Relaxed structures: InGa2P3

One point defect at a time was put into InGa2P3: Ga-on-P antisite (next to 2 Ga and 2 In); Ga vacancy (site 3 of 3); P-on-In antisite. The perfect cell has 24 atoms. Its lattice was held, and the atoms relaxed.

InGa2P3 (P2), relaxed in r2SCAN+D3(BJ):
{"group": "P2", "cell": {"a": 5.571, "b": 5.59, "c": 8.808, "beta": 108.4}, "sites": [["Ga", "1a", 0, 0, 0], ["Ga", "1c", 0.5, 0.5, 0], ["Ga", "2e", 0.3366, 0.9999, 0.6732], ["In", "2e", 0.1663, 0.4999, 0.3326], ["P", "1b", 0, 0.7776, 0.5], ["P", "1d", 0.5, 0.2225, 0.5], ["P", "2e", 0.1818, 0.2427, 0.8421], ["P", "2e", 0.3397, 0.7575, 0.1579]]}

A neutral Ga-on-P antisite (next to 2 Ga and 2 In) in InGa2P3 (P2), 24-atom cell, relaxed in r2SCAN:
24
Lattice="5.599 0.0012 5.6168 -5.599 -0.0012 5.6168 2.7978 -8.3892 0" pbc="T T T"
P 1.363 -4.218 1.232
In 2.853 -5.598 2.733
In -0.002 -2.793 2.811
Ga -2.8 -0.001 2.871
P 1.355 -7.001 4.247
P 1.41 -1.267 4.249
P -1.401 -4.195 4.365
Ga 4.198 -4.194 4.517
Ga 2.769 -8.347 5.613
Ga 5.615 -5.797 5.626
Ga 0.021 -5.613 5.608
Ga -2.822 -2.777 5.608
Ga 2.782 -2.591 5.626
Ga -5.57 -0.043 5.613
P 1.434 -4.172 6.849
P -1.305 -7.078 6.932
P -1.496 -1.313 6.932
P 4.253 -7.116 7.031
P 4.144 -1.272 7.031
In -0.055 -2.791 8.35
In 2.8 -5.596 8.428
Ga -2.8 -0.001 8.419
P 1.388 -7.122 9.866
P 1.443 -1.389 9.863

A neutral Ga-on-P antisite (next to 2 Ga and 2 In) in InGa2P3 (P2), 24-atom cell, relaxed in PBEsol:
24
Lattice="5.582 0.0008 5.5943 -5.582 -0.0008 5.5943 2.7899 -8.3673 0" pbc="T T T"
P 1.355 -4.21 1.226
In 2.852 -5.573 2.723
In -0.005 -2.79 2.796
Ga -2.791 0 2.869
P 1.356 -6.974 4.225
P 1.398 -1.261 4.226
P -1.396 -4.184 4.348
Ga 4.186 -4.183 4.518
Ga 2.757 -8.321 5.59
Ga 5.606 -5.795 5.605
Ga 0.025 -5.596 5.585
Ga -2.817 -2.772 5.585
Ga 2.766 -2.572 5.605
Ga -5.549 -0.047 5.59
P 1.435 -4.157 6.82
P -1.299 -7.056 6.902
P -1.493 -1.312 6.902
P 4.241 -7.102 7.005
P 4.131 -1.265 7.005
In -0.062 -2.794 8.317
In 2.795 -5.578 8.39
Ga -2.791 0 8.383
P 1.392 -7.106 9.82
P 1.434 -1.393 9.819

A neutral Ga-on-P antisite (next to 2 Ga and 2 In) in InGa2P3 (P2), 24-atom cell, relaxed in r2SCAN+D3(BJ):
24
Lattice="5.5707 0.0019 5.59 -5.5707 -0.0019 5.59 2.7826 -8.3573 0" pbc="T T T"
P 1.354 -4.204 1.224
In 2.844 -5.572 2.721
In -0.002 -2.785 2.796
Ga -2.785 -0.001 2.861
P 1.35 -6.972 4.224
P 1.401 -1.261 4.227
P -1.394 -4.18 4.346
Ga 4.177 -4.178 4.504
Ga 2.753 -8.315 5.586
Ga 5.586 -5.78 5.6
Ga 0.022 -5.592 5.581
Ga -2.811 -2.767 5.581
Ga 2.767 -2.576 5.6
Ga -5.541 -0.044 5.586
P 1.429 -4.153 6.814
P -1.298 -7.051 6.897
P -1.49 -1.308 6.897
P 4.23 -7.091 6.999
P 4.123 -1.264 6.999
In -0.061 -2.786 8.311
In 2.785 -5.572 8.386
Ga -2.785 -0.001 8.378
P 1.381 -7.096 9.817
P 1.433 -1.385 9.814

A neutral Ga vacancy (site 3 of 3) in InGa2P3 (P2), 24-atom cell, relaxed in r2SCAN:
23
Lattice="5.599 0.0012 5.6168 -5.599 -0.0012 5.6168 2.7978 -8.3892 0" pbc="T T T"
P 1.399 -4.195 1.209
In 2.837 -5.615 2.731
In -0.039 -2.775 2.731
Ga -0.001 -8.333 2.811
Ga 2.799 -0.056 2.811
P 1.383 -7.034 4.236
P 1.414 -1.355 4.236
P -1.369 -4.226 4.35
P 4.167 -4.163 4.35
Ga 0.039 -5.659 5.629
Ga 5.561 -5.647 5.587
Ga -2.763 -2.742 5.587
Ga 2.759 -2.731 5.629
Ga 0 0 5.614
P 1.399 -4.195 6.927
P -1.245 -7.088 6.977
P 4.228 -7.042 6.989
P -1.43 -1.348 6.989
P 4.043 -1.301 6.977
In 2.752 -5.664 8.504
In 0.046 -2.726 8.504
P 1.253 -7.122 9.904
P 1.544 -1.267 9.904

A neutral Ga vacancy (site 3 of 3) in InGa2P3 (P2), 24-atom cell, relaxed in PBEsol:
23
Lattice="5.582 0.0008 5.5943 -5.582 -0.0008 5.5943 2.7899 -8.3673 0" pbc="T T T"
P 1.395 -4.184 1.199
In 2.844 -5.628 2.679
In -0.054 -2.739 2.679
Ga 0.001 -8.346 2.8
Ga 2.788 -0.022 2.8
P 1.387 -7.013 4.209
P 1.403 -1.354 4.209
P -1.368 -4.189 4.315
P 4.158 -4.178 4.315
Ga 5.549 -5.651 5.566
Ga 0.037 -5.631 5.602
Ga -2.759 -2.716 5.566
Ga 2.753 -2.736 5.602
Ga 0 0 5.596
P -1.279 -7.14 6.858
P 1.395 -4.184 6.934
P 4.069 -1.228 6.858
P 4.209 -7.027 6.979
P -1.419 -1.34 6.979
In 2.728 -5.68 8.511
In 0.062 -2.687 8.511
P 1.29 -7.183 9.951
P 1.5 -1.184 9.951

A neutral Ga vacancy (site 3 of 3) in InGa2P3 (P2), 24-atom cell, relaxed in r2SCAN+D3(BJ):
23
Lattice="5.5707 0.0019 5.59 -5.5707 -0.0019 5.59 2.7826 -8.3573 0" pbc="T T T"
P 1.391 -4.179 1.197
In 2.831 -5.613 2.689
In -0.049 -2.744 2.689
Ga 0 -8.321 2.798
Ga 2.783 -0.036 2.798
P 1.381 -7.006 4.209
P 1.401 -1.351 4.209
P -1.363 -4.192 4.319
P 4.146 -4.166 4.319
Ga 0.039 -5.629 5.598
Ga 5.532 -5.637 5.565
Ga -2.749 -2.72 5.565
Ga 2.743 -2.728 5.598
Ga 0 0 5.59
P -1.26 -7.107 6.883
P 1.391 -4.179 6.915
P 4.043 -1.251 6.883
P 4.2 -7.017 6.968
P -1.418 -1.34 6.968
In 2.728 -5.662 8.494
In 0.055 -2.695 8.494
P 1.264 -7.143 9.91
P 1.518 -1.214 9.91

A neutral P-on-In antisite in InGa2P3 (P2), 24-atom cell, relaxed in r2SCAN:
24
Lattice="5.599 0.0012 5.6168 -5.599 -0.0012 5.6168 2.7978 -8.3892 0" pbc="T T T"
P 1.417 -4.231 1.261
In 2.837 -5.624 2.829
In 0.018 -2.789 2.792
P 1.478 -1.323 4.239
P 1.331 -7.057 4.294
P -1.388 -4.201 4.344
P 4.188 -4.163 4.392
Ga -0.012 -5.61 5.65
Ga 5.575 -5.64 5.624
Ga -2.798 -2.789 5.602
Ga 2.804 -2.711 5.629
Ga 0.025 -0.007 5.612
P 1.299 -4.015 6.943
P -1.305 -7.113 6.966
P 4.218 -7.04 6.999
P -1.367 -1.431 6.978
P 4.145 -1.298 6.988
Ga 5.57 -8.384 8.44
In 2.735 -5.54 8.422
P -0.021 -2.741 8.374
Ga -2.738 -0.049 8.416
P 1.427 -1.432 9.798
P 1.333 -7.062 9.87
Ga 0.006 -0.03 11.194

A neutral P-on-In antisite in InGa2P3 (P2), 24-atom cell, relaxed in PBEsol:
24
Lattice="5.582 0.0008 5.5943 -5.582 -0.0008 5.5943 2.7899 -8.3673 0" pbc="T T T"
P 1.397 -4.225 1.257
In 2.826 -5.618 2.807
In 0.003 -2.786 2.783
P 1.453 -1.318 4.222
P 1.333 -7.051 4.291
P -1.389 -4.195 4.33
P 4.217 -4.078 4.284
Ga -0.004 -5.594 5.626
Ga 5.568 -5.612 5.562
Ga -2.792 -2.792 5.592
Ga 2.792 -2.688 5.593
Ga 0.014 -0.039 5.62
P -1.293 -7.094 6.939
P 4.205 -7.003 6.943
P 1.299 -4.013 6.911
P -1.372 -1.473 7.004
P 4.131 -1.291 6.956
Ga 5.55 -8.35 8.391
In 2.733 -5.525 8.38
P -0.007 -2.757 8.409
Ga -2.738 -0.056 8.393
P 1.336 -7.044 9.819
P 1.42 -1.423 9.775
Ga 0.007 -0.017 11.157

A neutral P-on-In antisite in InGa2P3 (P2), 24-atom cell, relaxed in r2SCAN+D3(BJ):
24
Lattice="5.5707 0.0019 5.59 -5.5707 -0.0019 5.59 2.7826 -8.3573 0" pbc="T T T"
P 1.411 -4.218 1.253
In 2.825 -5.604 2.816
In 0.019 -2.78 2.777
P 1.472 -1.317 4.218
P 1.322 -7.029 4.276
P -1.381 -4.186 4.323
P 4.167 -4.149 4.376
Ga -0.011 -5.586 5.626
Ga 5.545 -5.622 5.599
Ga -2.785 -2.779 5.573
Ga 2.791 -2.699 5.604
Ga 0.025 -0.007 5.584
P -1.298 -7.09 6.931
P 1.287 -3.991 6.914
P -1.358 -1.427 6.94
P 4.193 -7.013 6.968
P 4.125 -1.29 6.955
P -0.025 -2.726 8.335
Ga 5.539 -8.351 8.402
In 2.716 -5.515 8.381
Ga -2.72 -0.052 8.372
P 1.417 -1.432 9.746
P 1.325 -7.036 9.822
Ga 0.007 -0.032 11.138
